Crystal record: OsCl2F6 (R-3)

The starting structure is a calculated one from the Alexandria database (agm005649477).

How was it computed?
r2SCAN+D3(BJ): meta-GGA DFT (VASP), gave the structure
rev-vdW-DF2: plane-wave DFT (VASP), relaxed for itself
optB88-vdW+SOC: plane-wave DFT (VASP), at the r2SCAN+D3(BJ) geometry

Computing times, on virtual CPUs of a shared Intel Xeon server
Method | k-points | One run
r2SCAN+D3(BJ) (VASP) | 6×6×6 | not given
r2SCAN+D3(BJ) (GPAW) | 6×6×6 | 3.6 min on 8 CPUs
rev-vdW-DF2 (VASP) | 6×6×6 | not given
optB88-vdW+SOC (VASP) | 6×6×6 | not given
OFR2 (VASP) | 6×6×6 | not given
r2SCAN (VASP) | 6×6×6 | not given
HSE12 (VASP) | 4×4×4 | not given
One run is the wall time to compute the 9-atom cell from scratch, at fixed geometry with those k-points, plus any analysis of its bands, orbitals and charges, which differs between methods.

A machine-learned potential finds that this structure, once disturbed, distorts and gains at least 8 meV per atom. r2SCAN+D3(BJ) tends to overstate a metal's moments. r2SCAN+D3(BJ) often misses the gap of magnetic compounds like this one. The density of states is a broadened average over interpolated bands, and can be 20% or more from the value at the Fermi level itself. The spins were started parallel, and another order may lie lower. A review of the runs doubts the density of states, as the average over energy may be far from the value at the Fermi level itself, and can even change the other way.

Where are the atoms?
The crystal is trigonal, R-3 (No. 148, hexagonal axes), with a = 7.469 Å, c = 9.402 Å. Its sites are F 18f (0.0306, 0.2175, 0.116); Cl 6c (0, 0, 0.397); Os 3a (0, 0, 0).

What does the calculation predict?
Property | Method and value
Formation energy (eV/atom) | r2SCAN+D3(BJ) gives −1.440, rev-vdW-DF2 gives −1.370
Spin moment per atom (μB) | r2SCAN+D3(BJ) gives 0.22, rev-vdW-DF2 gives 0.22, optB88-vdW+SOC gives 0.20
Volume per atom (Å³) | r2SCAN+D3(BJ) gives 16.82, rev-vdW-DF2 gives 17.38
Density of states at E_F (states/eV per atom) | r2SCAN+D3(BJ) gives 0.79, rev-vdW-DF2 gives 0.85, optB88-vdW+SOC gives 0.71

It has no band gap in r2SCAN+D3(BJ), and the states at the Fermi level are mainly Os d and F p. In GPAW, r2SCAN+D3(BJ) gives a volume per atom of 17.16 Å³. Local-orbital LDA in the program SIESTA disagrees on the volume per atom, giving 14.68 Å³. The hybrid HSE06+D3(BJ) in the program VASP has no result, as it failed a test of convergence.